Relaxed structures: Ga3Al2PAs4

Films of Ga3Al2PAs4 with (010) faces were cut to different thicknesses. Each has the bulk's composition, and bare surfaces. Indices refer to the conventional cell of the ordered crystal (Cm). The in-plane lattice was held at the bulk's, and all atoms relaxed.

Ga3Al2PAs4 (Cm), relaxed in HSE06:
{"group": "Cm", "cell": {"a": 20.717, "b": 3.988, "c": 5.637, "beta": 105.76}, "sites": [["Al", "2a", 0.0033, 0, 0.0002], ["Al", "2a", 0.4, 0, 0.3975], ["As", "2a", 0.0014, 0.5, 0.2514], ["As", "2a", 0.1986, 0.5, 0.4487], ["As", "2a", 0.2987, 0, 0.0488], ["As", "2a", 0.4015, 0.5, 0.651], ["Ga", "2a", 0.1001, 0.5, 0.6126], ["Ga", "2a", 0.1966, 0, 0.1928], ["Ga", "2a", 0.3, 0.5, 0.7969], ["P", "2a", 0.0999, 0, 0.85]]}

Ga3Al2PAs4 (Cm), relaxed in PBEsol:
{"group": "Cm", "cell": {"a": 20.655, "b": 3.976, "c": 5.619, "beta": 105.76}, "sites": [["Al", "2a", 0.0035, 0, 0.0005], ["Al", "2a", 0.3998, 0, 0.3974], ["As", "2a", 0.0017, 0.5, 0.2527], ["As", "2a", 0.1985, 0.5, 0.448], ["As", "2a", 0.2983, 0, 0.048], ["As", "2a", 0.4013, 0.5, 0.6519], ["Ga", "2a", 0.1004, 0.5, 0.6132], ["Ga", "2a", 0.1965, 0, 0.1924], ["Ga", "2a", 0.2997, 0.5, 0.7965], ["P", "2a", 0.1001, 0, 0.8493]]}

Ga3Al2PAs4 (Cm), relaxed in r2SCAN:
{"group": "Cm", "cell": {"a": 20.68, "b": 3.981, "c": 5.627, "beta": 105.76}, "sites": [["Al", "2a", 0.0033, 0, 0.0006], ["Al", "2a", 0.3999, 0, 0.3978], ["As", "2a", 0.0015, 0.5, 0.2521], ["As", "2a", 0.1986, 0.5, 0.4482], ["As", "2a", 0.2986, 0, 0.0485], ["As", "2a", 0.4014, 0.5, 0.6515], ["Ga", "2a", 0.1003, 0.5, 0.6125], ["Ga", "2a", 0.1967, 0, 0.1925], ["Ga", "2a", 0.2998, 0.5, 0.7967], ["P", "2a", 0.1, 0, 0.8498]]}

Ga3Al2PAs4 (Cm), relaxed in r2SCAN+D3(BJ)-ATM:
{"group": "Cm", "cell": {"a": 20.605, "b": 3.967, "c": 5.606, "beta": 105.76}, "sites": [["Al", "2a", 0.0033, 0, 0.0006], ["Al", "2a", 0.3999, 0, 0.3978], ["As", "2a", 0.0015, 0.5, 0.2521], ["As", "2a", 0.1986, 0.5, 0.4481], ["As", "2a", 0.2986, 0, 0.0485], ["As", "2a", 0.4014, 0.5, 0.6516], ["Ga", "2a", 0.1003, 0.5, 0.6126], ["Ga", "2a", 0.1967, 0, 0.1925], ["Ga", "2a", 0.2997, 0.5, 0.7967], ["P", "2a", 0.1, 0, 0.8496]]}

The (010) surface of Ga3Al2PAs4 (Cm), 4.0 Å film, relaxed in HSE06:
20
Lattice="19.9371 -0.0038 0 -0.0039 5.6342 0 0 0 14.9895" pbc="T T F"
As 0.011 1.628 6.202
As 15.937 1.621 6.19
As 4.024 1.624 6.263
As 11.921 1.621 6.266
P 7.975 1.629 6.468
Ga 17.938 2.623 7.137
Al 2.001 2.588 7.215
Ga 13.947 2.603 7.195
Ga 6.012 2.6 7.269
Al 9.936 2.576 7.298
Ga 15.979 5.415 7.72
Al 19.902 5.391 7.691
Ga 3.977 5.422 7.794
Al 11.968 5.403 7.774
Ga 7.968 5.442 7.852
P 17.942 4.444 8.521
As 1.951 4.44 8.723
As 13.991 4.439 8.726
As 5.966 4.44 8.799
As 9.978 4.443 8.787

The (010) surface of Ga3Al2PAs4 (Cm), 4.0 Å film, relaxed in PBEsol:
20
Lattice="19.8801 -0.0012 0 -0.0032 5.6188 0 0 0 14.9895" pbc="T T F"
As 0.009 1.637 6.185
As 15.89 1.62 6.182
As 4.018 1.622 6.258
As 11.89 1.632 6.253
P 7.949 1.626 6.465
Ga 17.884 2.613 7.145
Al 1.996 2.574 7.237
Ga 13.91 2.592 7.207
Ga 5.995 2.587 7.285
Al 9.909 2.563 7.324
Ga 15.934 5.396 7.704
Al 19.847 5.372 7.665
Ga 3.969 5.402 7.782
Ga 7.942 5.423 7.844
Al 11.935 5.383 7.752
P 17.888 4.435 8.524
As 1.949 4.442 8.737
As 13.956 4.431 8.731
As 5.948 4.43 8.807
As 9.947 4.446 8.804

The (010) surface of Ga3Al2PAs4 (Cm), 4.0 Å film, relaxed in r2SCAN:
20
Lattice="19.8968 -0.0012 0 -0.0032 5.6299 0 0 0 14.9895" pbc="T T F"
As 0.006 1.63 6.213
As 15.905 1.619 6.203
As 4.018 1.621 6.27
As 11.904 1.624 6.275
P 7.956 1.627 6.472
Ga 17.899 2.623 7.143
Al 1.998 2.587 7.214
Ga 13.923 2.602 7.198
Ga 5.999 2.597 7.266
Al 9.916 2.576 7.296
Ga 15.946 5.411 7.723
Al 19.863 5.39 7.693
Ga 3.973 5.418 7.791
Ga 7.949 5.438 7.846
Al 11.945 5.402 7.775
P 17.902 4.441 8.517
As 1.954 4.44 8.715
As 13.965 4.435 8.719
As 5.955 4.435 8.786
As 9.953 4.444 8.776

The (010) surface of Ga3Al2PAs4 (Cm), 4.0 Å film, relaxed in r2SCAN+D3(BJ)-ATM:
20
Lattice="19.8259 -0.0018 0 -0.0033 5.6074 0 0 0 14.9895" pbc="T T F"
As 0.007 1.622 6.203
As 15.848 1.611 6.194
As 4.004 1.613 6.262
As 11.861 1.617 6.266
P 7.928 1.618 6.464
Ga 17.835 2.613 7.14
Al 1.99 2.578 7.213
Ga 13.873 2.593 7.196
Ga 5.978 2.588 7.265
Al 9.881 2.566 7.296
Ga 15.889 5.391 7.724
Al 19.793 5.369 7.693
Ga 3.958 5.398 7.793
Ga 7.92 5.418 7.849
Al 11.902 5.381 7.776
P 17.839 4.421 8.525
As 1.946 4.421 8.723
As 13.915 4.416 8.727
As 5.933 4.416 8.795
As 9.918 4.425 8.786

The (010) surface of Ga3Al2PAs4 (Cm), 6.0 Å film, relaxed in HSE06:
30
Lattice="19.9371 -0.0038 0 -0.0039 5.6342 0 0 0 16.9776" pbc="T T F"
As 4.017 1.376 6.238
As 11.93 1.382 6.257
As 15.972 1.396 6.257
As 19.915 1.391 6.279
P 7.973 1.416 6.359
Ga 6.025 2.596 6.849
Al 2.007 2.584 6.868
Al 9.915 2.585 6.872
Ga 13.945 2.597 6.856
Ga 17.942 2.664 6.893
Ga 3.987 0.25 8.489
Ga 16.01 0.218 8.488
Al 19.886 0.219 8.489
Ga 7.976 0.288 8.489
Al 11.953 0.254 8.488
As 1.974 4.417 8.489
As 5.991 4.425 8.489
As 9.952 4.423 8.489
As 13.962 4.433 8.488
P 17.947 4.425 8.489
Al 2.007 2.584 10.11
Ga 6.025 2.596 10.129
Al 9.915 2.585 10.105
Ga 13.945 2.597 10.121
Ga 17.942 2.664 10.084
P 7.973 1.416 10.618
As 4.017 1.376 10.739
As 11.93 1.382 10.72
As 15.972 1.396 10.72
As 19.915 1.391 10.699

The (010) surface of Ga3Al2PAs4 (Cm), 6.0 Å film, relaxed in PBEsol:
30
Lattice="19.8801 -0.0012 0 -0.0032 5.6188 0 0 0 16.9776" pbc="T T F"
As 4.013 1.36 6.234
As 11.904 1.377 6.247
As 15.927 1.382 6.254
As 19.85 1.383 6.272
P 7.944 1.4 6.354
Al 2.003 2.565 6.89
Ga 6.008 2.587 6.866
Al 9.886 2.572 6.892
Ga 13.911 2.585 6.875
Ga 17.886 2.65 6.913
Ga 15.97 0.233 8.488
Al 19.822 0.241 8.489
Ga 3.976 0.273 8.489
Ga 7.95 0.311 8.489
Al 11.921 0.282 8.488
As 1.969 4.422 8.489
As 5.973 4.425 8.489
As 9.922 4.432 8.488
As 13.926 4.432 8.488
P 17.894 4.419 8.488
Al 2.003 2.565 10.089
Ga 6.008 2.587 10.112
Al 9.886 2.572 10.085
Ga 13.912 2.585 10.1
Ga 17.886 2.65 10.064
P 7.944 1.4 10.624
As 4.013 1.36 10.745
As 11.904 1.377 10.729
As 15.927 1.381 10.722
As 19.849 1.383 10.706

The (010) surface of Ga3Al2PAs4 (Cm), 6.0 Å film, relaxed in r2SCAN:
30
Lattice="19.8968 -0.0012 0 -0.0032 5.6299 0 0 0 16.9776" pbc="T T F"
As 4.011 1.375 6.243
As 11.912 1.389 6.261
As 15.939 1.396 6.262
As 19.87 1.399 6.284
P 7.953 1.414 6.363
Al 2.003 2.585 6.863
Ga 6.012 2.593 6.851
Al 9.896 2.587 6.867
Ga 13.922 2.596 6.859
Ga 17.902 2.662 6.896
Ga 3.982 0.25 8.489
Ga 15.978 0.216 8.488
Al 19.846 0.22 8.489
Ga 7.956 0.287 8.489
Al 11.93 0.254 8.488
As 1.974 4.413 8.489
As 5.979 4.419 8.489
As 9.931 4.42 8.489
As 13.937 4.428 8.488
P 17.909 4.42 8.488
Al 2.003 2.585 10.114
Ga 6.012 2.593 10.127
Al 9.896 2.587 10.109
Ga 13.922 2.596 10.117
Ga 17.902 2.661 10.081
P 7.954 1.414 10.614
As 4.011 1.375 10.735
As 11.912 1.389 10.716
As 15.939 1.396 10.715
As 19.87 1.399 10.694

The (010) surface of Ga3Al2PAs4 (Cm), 6.0 Å film, relaxed in r2SCAN+D3(BJ)-ATM:
30
Lattice="19.8259 -0.0018 0 -0.0033 5.6074 0 0 0 16.9776" pbc="T T F"
As 3.997 1.365 6.241
As 11.87 1.378 6.26
As 15.883 1.385 6.261
As 19.799 1.388 6.282
P 7.925 1.404 6.361
Ga 5.99 2.584 6.85
Al 1.996 2.577 6.862
Al 9.861 2.578 6.867
Ga 13.873 2.587 6.859
Ga 17.837 2.653 6.896
Ga 15.921 0.219 8.489
Al 19.775 0.222 8.489
Ga 3.967 0.253 8.489
Ga 7.927 0.289 8.489
Al 11.888 0.257 8.489
As 1.967 4.397 8.489
As 5.957 4.401 8.489
As 9.895 4.403 8.489
As 13.887 4.411 8.489
P 17.844 4.403 8.489
Al 1.996 2.577 10.115
Ga 5.99 2.584 10.127
Al 9.861 2.578 10.11
Ga 13.873 2.587 10.119
Ga 17.837 2.653 10.081
P 7.925 1.404 10.616
As 3.997 1.365 10.736
As 11.87 1.378 10.718
As 15.883 1.385 10.717
As 19.799 1.388 10.695

The (010) surface of Ga3Al2PAs4 (Cm), 8.0 Å film, relaxed in HSE06:
40
Lattice="19.9371 -0.0038 0 -0.0039 5.6342 0 0 0 18.9656" pbc="T T F"
As 4.027 1.376 6.225
As 11.921 1.383 6.224
As 15.972 1.397 6.218
As 19.916 1.397 6.231
P 7.973 1.402 6.386
Ga 13.941 2.531 6.939
Al 2.009 2.514 6.964
Ga 6.027 2.544 6.966
Al 9.917 2.526 6.989
Ga 17.942 2.602 6.979
Ga 16.004 0.115 8.338
Al 19.886 0.125 8.334
Ga 3.989 0.143 8.368
Ga 7.974 0.199 8.425
Al 11.956 0.152 8.351
As 1.968 4.356 8.532
As 13.962 4.364 8.521
P 17.946 4.368 8.517
As 5.996 4.362 8.564
As 9.952 4.359 8.564
As 3.996 1.549 10.444
As 11.939 1.537 10.433
As 15.966 1.543 10.402
As 19.923 1.54 10.402
P 7.98 1.553 10.448
Ga 17.941 3.014 10.54
Ga 6.034 2.934 10.627
Al 9.915 2.944 10.631
Al 1.986 2.971 10.614
Ga 13.956 2.958 10.597
Ga 3.971 5.35 12.026
Al 11.976 5.33 12.001
Al 19.883 5.341 11.977
Ga 7.972 5.421 11.986
Ga 15.994 5.36 11.999
P 17.939 4.217 12.579
As 1.95 4.202 12.741
As 6.001 4.216 12.747
As 9.945 4.216 12.734
As 13.994 4.191 12.74

The (010) surface of Ga3Al2PAs4 (Cm), 8.0 Å film, relaxed in PBEsol:
40
Lattice="19.8801 -0.0012 0 -0.0032 5.6188 0 0 0 18.9656" pbc="T T F"
As 4.022 1.36 6.23
As 11.893 1.38 6.214
As 15.927 1.387 6.226
As 19.852 1.396 6.223
P 7.945 1.386 6.388
Al 2.005 2.493 6.996
Ga 6.011 2.528 6.989
Al 9.889 2.509 7.018
Ga 13.904 2.516 6.963
Ga 17.888 2.589 7.004
Ga 15.961 0.121 8.347
Al 19.824 0.14 8.333
Al 11.925 0.168 8.349
Ga 3.982 0.151 8.376
Ga 7.946 0.208 8.433
As 1.965 4.358 8.54
As 13.926 4.36 8.525
P 17.893 4.362 8.524
As 5.979 4.354 8.569
As 9.922 4.362 8.572
As 11.906 1.548 10.426
As 15.921 1.544 10.396
As 3.987 1.551 10.44
P 7.954 1.553 10.441
As 19.863 1.552 10.394
Ga 17.885 3.017 10.533
Ga 6.019 2.931 10.619
Al 9.882 2.95 10.633
Al 1.984 2.978 10.616
Ga 13.92 2.96 10.589
Al 19.827 5.318 11.947
Ga 3.963 5.326 12.002
Al 11.943 5.302 11.969
Ga 15.949 5.337 11.976
Ga 7.946 5.399 11.961
P 17.884 4.194 12.577
As 5.986 4.196 12.74
As 9.91 4.206 12.742
As 13.961 4.169 12.736
As 1.951 4.19 12.751

The (010) surface of Ga3Al2PAs4 (Cm), 8.0 Å film, relaxed in r2SCAN:
40
Lattice="19.8968 -0.0012 0 -0.0032 5.6299 0 0 0 18.9656" pbc="T T F"
As 4.022 1.372 6.236
As 11.904 1.389 6.233
As 15.939 1.394 6.233
As 19.871 1.404 6.242
P 7.953 1.399 6.393
Ga 13.918 2.532 6.943
Al 2.006 2.519 6.955
Ga 6.014 2.541 6.966
Al 9.897 2.53 6.979
Ga 17.901 2.603 6.982
Al 19.846 0.128 8.34
Ga 3.983 0.143 8.375
Ga 15.972 0.115 8.35
Ga 7.955 0.198 8.428
Al 11.933 0.154 8.356
As 1.968 4.352 8.527
As 13.936 4.361 8.518
P 17.909 4.364 8.517
As 5.984 4.357 8.556
As 9.931 4.357 8.556
As 3.989 1.547 10.447
P 7.962 1.55 10.448
As 11.918 1.537 10.439
As 15.934 1.542 10.409
As 19.881 1.541 10.409
Ga 17.902 3.012 10.537
Ga 6.022 2.93 10.615
Al 9.896 2.943 10.625
Al 1.983 2.969 10.61
Ga 13.93 2.957 10.59
Ga 3.968 5.348 12.023
Al 11.953 5.333 12.01
Al 19.844 5.344 11.986
Ga 7.951 5.418 11.983
Ga 15.961 5.355 12
P 17.9 4.213 12.572
As 1.954 4.205 12.732
As 5.989 4.209 12.732
As 9.921 4.22 12.723
As 13.968 4.186 12.73

The (010) surface of Ga3Al2PAs4 (Cm), 8.0 Å film, relaxed in r2SCAN+D3(BJ)-ATM:
40
Lattice="19.8259 -0.0018 0 -0.0033 5.6074 0 0 0 18.9656" pbc="T T F"
As 4.007 1.363 6.235
As 11.862 1.38 6.232
As 15.882 1.385 6.233
As 19.8 1.395 6.241
P 7.924 1.389 6.392
Ga 13.869 2.522 6.946
Al 1.999 2.509 6.959
Ga 5.992 2.532 6.969
Al 9.862 2.52 6.983
Ga 17.837 2.592 6.986
Al 19.775 0.129 8.34
Ga 3.969 0.144 8.376
Ga 15.915 0.116 8.351
Ga 7.927 0.199 8.43
Al 11.89 0.155 8.355
As 1.961 4.336 8.531
As 13.886 4.344 8.523
P 17.844 4.347 8.521
As 5.962 4.34 8.561
As 9.895 4.34 8.561
As 3.975 1.541 10.443
P 7.933 1.544 10.444
As 11.876 1.531 10.434
As 15.876 1.535 10.404
As 19.81 1.535 10.404
Ga 17.838 3.002 10.536
Ga 6 2.921 10.615
Al 9.861 2.934 10.625
Ga 13.88 2.947 10.59
Al 1.976 2.96 10.61
Ga 3.954 5.327 12.019
Al 11.91 5.312 12.006
Ga 15.903 5.334 11.996
Al 19.773 5.323 11.982
Ga 7.923 5.397 11.98
P 17.836 4.191 12.573
As 1.947 4.184 12.733
As 5.968 4.189 12.733
As 9.885 4.199 12.725
As 13.919 4.166 12.73
